Relaxed structures: Al2PAs

One point defect at a time was put into Al2PAs: Al vacancy (site 2 of 6); P vacancy (site 1 of 3). The perfect cell has 24 atoms. Its lattice was held, and the atoms relaxed.

Al2PAs (Pm), relaxed in r2SCAN (VASP):
{"group": "Pm", "cell": {"a": 6.825, "b": 3.941, "c": 9.649, "beta": 90.02}, "sites": [["Al", "1a", 0.0054, 0, 0.996], ["Al", "1a", 0.326, 0, 0.6671], ["Al", "1a", 0.674, 0, 0.3398], ["Al", "1b", 0.1592, 0.5, 0.3269], ["Al", "1b", 0.4943, 0.5, 0.0042], ["Al", "1b", 0.8408, 0.5, 0.6662], ["As", "1a", 0.3308, 0, 0.4137], ["As", "1a", 0.6699, 0, 0.0866], ["As", "1b", 0.5008, 0.5, 0.7504], ["P", "1a", 0.9994, 0, 0.7496], ["P", "1b", 0.1634, 0.5, 0.08], ["P", "1b", 0.8361, 0.5, 0.4195]]}

Al2PAs (Pm), relaxed in PBE (Quantum ESPRESSO):
{"group": "Pm", "cell": {"a": 6.88, "b": 3.973, "c": 9.726, "beta": 90.02}, "sites": [["Al", "1a", 0.0059, 0, 0.9956], ["Al", "1a", 0.3252, 0, 0.6671], ["Al", "1a", 0.6749, 0, 0.3405], ["Al", "1b", 0.1585, 0.5, 0.3264], ["Al", "1b", 0.4935, 0.5, 0.0046], ["Al", "1b", 0.8416, 0.5, 0.6662], ["As", "1a", 0.3307, 0, 0.4134], ["As", "1a", 0.6702, 0, 0.0869], ["As", "1b", 0.5009, 0.5, 0.7504], ["P", "1a", 0.9993, 0, 0.7495], ["P", "1b", 0.1629, 0.5, 0.0797], ["P", "1b", 0.8364, 0.5, 0.4198]]}

Al2PAs (Pm), relaxed in PBEsol (VASP):
{"group": "Pm", "cell": {"a": 6.826, "b": 3.943, "c": 9.651, "beta": 90.02}, "sites": [["Al", "1a", 0.0056, 0, 0.9957], ["Al", "1a", 0.3256, 0, 0.667], ["Al", "1a", 0.6745, 0, 0.3403], ["Al", "1b", 0.1587, 0.5, 0.3265], ["Al", "1b", 0.494, 0.5, 0.0044], ["Al", "1b", 0.8413, 0.5, 0.6663], ["As", "1a", 0.3307, 0, 0.4134], ["As", "1a", 0.6702, 0, 0.0869], ["As", "1b", 0.501, 0.5, 0.7504], ["P", "1a", 0.9992, 0, 0.7495], ["P", "1b", 0.163, 0.5, 0.0797], ["P", "1b", 0.8362, 0.5, 0.4197]]}

A neutral Al vacancy (site 2 of 6) in Al2PAs (Pm), 24-atom cell, spin-polarized, relaxed in r2SCAN (VASP) (doubtful: the cell, or its vacuum, may be too small for this result):
23
Lattice="-6.8252 -3.9412 0.001 6.8252 -3.9412 -0.001 -0.0014 3.9412 9.6494" pbc="T T T"
Al -3.485 -5.716 0.002
Al -6.64 -3.953 0.037
Al -0.276 -4.192 0.21
As -3.449 -2.082 2.237
As 3.349 -2.049 2.433
P -0.012 -0.059 2.407
P -0.097 -4.011 2.518
Al -2.269 -0.112 3.113
Al -5.714 -2.018 3.15
Al 1.037 -2.026 3.245
Al -2.341 -4 3.281
P -5.612 -1.884 5.5
P 1.086 -1.979 5.636
As -2.246 -0.04 5.602
As -2.307 -4.006 5.758
Al 2.134 0.045 6.335
Al -0.974 1.906 6.382
Al 2.29 -3.861 6.486
Al -1.123 -2.004 6.514
As 1.724 0.528 8.72
P -0.351 1.788 8.693
P -1.242 -2.163 8.898
As -4.332 0.417 8.973

A neutral Al vacancy (site 2 of 6) in Al2PAs (Pm), 24-atom cell, spin-polarized, relaxed in PBE (Quantum ESPRESSO) (doubtful: the cell, or its vacuum, may be too small for this result):
23
Lattice="-6.8799 -3.9728 0.0012 6.8799 -3.9728 -0.0012 -0.0017 3.9728 9.7257" pbc="T T T"
Al -3.509 -5.753 0
Al -6.689 -3.986 0.043
Al -0.286 -4.222 0.219
As -3.481 -2.107 2.218
P -0.015 -0.061 2.43
P -0.099 -4.045 2.544
As 3.378 -2.069 2.454
Al -2.29 -0.128 3.134
Al -5.757 -2.038 3.174
Al -2.362 -4.024 3.306
Al 1.041 -2.043 3.271
P -5.658 -1.9 5.543
As -2.267 -0.041 5.649
P 1.094 -1.996 5.68
As -2.323 -4.035 5.806
Al 2.146 0.046 6.379
Al -0.977 1.921 6.435
Al 2.299 -3.897 6.537
Al -1.126 -2.017 6.574
As 1.741 0.533 8.789
P -0.349 1.806 8.762
P -1.248 -2.181 8.973
As -4.361 0.436 9.05

A neutral Al vacancy (site 2 of 6) in Al2PAs (Pm), 24-atom cell, spin-polarized, relaxed in PBEsol (VASP) (doubtful: the cell, or its vacuum, may be too small for this result):
23
Lattice="-6.8262 -3.9426 0.0013 6.8262 -3.9426 -0.0013 -0.0019 3.9426 9.651" pbc="T T T"
Al -3.491 -5.701 0.006
Al -6.622 -3.951 0.044
Al -0.3 -4.19 0.228
As -3.463 -2.11 2.129
As 3.347 -2.061 2.441
P -0.019 -0.06 2.418
P -0.107 -4.017 2.541
Al -5.697 -2.022 3.142
Al -2.289 -0.152 3.089
Al 1.031 -2.029 3.249
Al -2.364 -3.988 3.281
P -5.592 -1.873 5.505
P 1.087 -1.982 5.644
As -2.25 -0.049 5.593
As -2.307 -4.007 5.763
Al 2.132 0.045 6.341
Al -0.963 1.903 6.366
Al 2.294 -3.858 6.504
Al -1.119 -2.004 6.527
As 1.722 0.53 8.733
P -0.341 1.795 8.687
P -1.247 -2.173 8.909
As -4.301 0.471 9.007

A neutral P vacancy (site 1 of 3) in Al2PAs (Pm), 24-atom cell, relaxed in r2SCAN (VASP):
23
Lattice="-6.8252 -3.9412 0.001 6.8252 -3.9412 -0.001 -0.0014 3.9412 9.6494" pbc="T T T"
P -0.017 -3.957 2.337
P -0.017 0.016 2.337
As -3.422 -1.971 2.402
As 3.427 -1.971 2.47
Al 1.072 -5.912 3.19
Al 1.047 -1.971 3.192
Al -2.204 -3.907 3.252
Al -2.204 -0.034 3.252
P -5.707 -1.971 5.575
P 1.108 -1.971 5.628
As -2.205 -3.867 5.723
As -2.205 -0.074 5.723
Al 2.25 -3.944 6.34
Al 2.25 0.003 6.34
Al -1.1 1.971 6.458
Al -0.994 -1.971 6.838
As -4.582 -0.002 8.795
As 2.243 0.002 8.794
P -1.145 1.971 8.831
Al -3.394 -1.971 9.649
Al 3.442 -1.971 9.6
Al -0.101 -0.024 9.57
Al 6.724 0.024 9.569

A neutral P vacancy (site 1 of 3) in Al2PAs (Pm), 24-atom cell, relaxed in PBE (Quantum ESPRESSO):
23
Lattice="-6.8799 -3.9728 0.0012 6.8799 -3.9728 -0.0012 -0.0017 3.9728 9.7257" pbc="T T T"
P -0.017 -3.989 2.352
As -3.451 -1.986 2.419
P -0.017 0.016 2.352
As 3.455 -1.986 2.494
Al 1.074 -5.959 3.216
Al 1.049 -1.986 3.217
Al -2.215 -3.936 3.279
Al -2.215 -0.037 3.279
P -5.755 -1.986 5.617
P 1.112 -1.986 5.671
As -2.218 -3.892 5.775
As -2.218 -0.081 5.775
Al 2.265 -3.976 6.382
Al 2.265 0.003 6.382
Al -1.107 1.986 6.512
Al -0.99 -1.986 6.917
As -4.623 -0.003 8.861
As 2.257 0.003 8.86
P -1.151 1.986 8.902
Al -0.112 -3.94 9.643
Al -0.112 -0.033 9.643
Al -3.409 -1.986 9.721
Al 3.473 -1.986 9.669

A neutral P vacancy (site 1 of 3) in Al2PAs (Pm), 24-atom cell, relaxed in PBEsol (VASP):
23
Lattice="-6.8262 -3.9426 0.0013 6.8262 -3.9426 -0.0013 -0.0019 3.9426 9.651" pbc="T T T"
Al -3.4 -5.914 0.014
P -0.02 -3.963 2.318
P -0.02 0.02 2.318
As -3.426 -1.971 2.398
As 3.427 -1.971 2.494
Al 1.065 -5.914 3.186
Al 1.032 -1.971 3.184
Al -2.197 -3.9 3.263
Al -2.197 -0.043 3.263
P -5.709 -1.971 5.57
P 1.101 -1.971 5.627
As -2.187 -3.845 5.742
As -2.187 -0.098 5.742
Al 2.256 -3.946 6.327
Al 2.256 0.003 6.327
Al -1.102 1.971 6.455
Al -0.965 -1.971 6.915
As -4.59 -0.003 8.79
As 2.236 0.003 8.788
P -1.138 1.971 8.829
Al -0.125 -3.888 9.548
Al -0.125 -0.055 9.548
Al 3.447 -1.971 9.591
